Computed properties of TiGe3 (Pm-3n)

TiGe3 was modelled from NbGe3 (Pm-3n; itself made from VGe3 by substitution) by replacing Nb by Ti.

How was it computed?
VASP relaxed the cell in PBE, with PBE PAW potentials (Ti_sv, Ge_d), a 500 eV cutoff, Gaussian smearing of 0.1 eV. A copy was also relaxed with the machine-learned potential PET-OMat-S.

Computing times, on virtual CPUs of a shared server
Method | k-points | One run
PBE (VASP) | 7×7×7 | 4.6 min on 1 CPU
PET-OMat-S | n/a | under 1 s on 1 CPU
One run is the wall time to compute the 8-atom cell from scratch, at fixed geometry with those k-points, plus any analysis of its bands, orbitals and charges, which differs between methods.

A machine-learned potential finds that this structure, once disturbed, distorts and gains at least 109 meV per atom. The density of states is a broadened average over interpolated bands, and can be 20% or more from the value at the Fermi level itself. The spins were started parallel, and another order may lie lower.

What does the calculation predict?
Formation energy (eV/atom): PBE gives 0.022, PET-OMat-S gives −0.022
Spin moment per atom (μB): PBE gives 0.09
Volume per atom (Å³): PBE gives 17.35, PET-OMat-S gives 17.15
Bulk modulus (GPa): PET-OMat-S gives 89
Density of states at E_F (states/eV per atom): PBE gives 1.06

It has no band gap in PBE, and the states at the Fermi level are mainly Ti d and Ge p.

What is known of its stability?
At 0 K, PET-OMat-S finds a vibration that is very soft or unstable. In PBE it is unstable against its elements.

Where are the atoms?
The crystal is cubic (Pm-3n). Its primitive cell in POSCAR format:
TiGe3
1.0
5.178 0 0
0 5.178 0
0 0 5.178
Ge Ti
6 2
Direct
0.25 0 0.5
0.5 0.75 0
0.75 0 0.5
0.5 0.25 0
0 0.5 0.75
0 0.5 0.25
0 0 0
0.5 0.5 0.5